Computed properties of SnPtTe4 (Imma)

The starting structure is that of SnS2 (Fd-3m), with S replaced by Te and half of the Sn replaced by Pt in one ordered arrangement.

Method
Structure relaxed by PBEsol in a DFT program. Also run on that structure: r2SCAN. Relaxed separately: the machine-learned potential PET-MAD-S 1.6.

Computing times, on virtual CPUs of a shared Intel Xeon (Granite Rapids) server
Method | k-points | One run
PBEsol | 6×6×6 | 1.9 min on 4 CPUs
r2SCAN | 6×6×6 | 2.8 min on 2 CPUs
PET-MAD-S 1.6 | n/a | under 1 s on 1 CPU
One run is the wall time to compute the 12-atom cell from scratch, at fixed geometry with those k-points, plus any analysis of its bands, orbitals and charges, which differs between methods.

The density of states is a broadened average over interpolated bands, and can be 20% or more from the value at the Fermi level itself.

Structure
The crystal is orthorhombic, Imma (No. 74), with a = 7.904 Å, b = 8.158 Å, c = 11.291 Å. Its sites are Sn 4a (0, 0, 0); Te 8h (0, 0.028, 0.2561), 8i (0.268, 1/4, 0.0111); Pt 4c (1/4, 1/4, 1/4).

Properties
Formation energy (eV/atom): PBEsol gives −0.211, PET-MAD-S 1.6 gives −0.278
Volume per atom (Å³): PBEsol gives 30.33, PET-MAD-S 1.6 gives 31.59
Bulk modulus (GPa): PET-MAD-S 1.6 gives 27
Density of states within 0.4 eV of E_F (states/eV per atom): PBEsol gives 0.47, r2SCAN gives 0.37

It has no band gap in PBEsol, and the states at the Fermi level are mainly Te p.

Stability
At 0 K, PET-MAD-S 1.6 finds no imaginary vibration at the zone centre.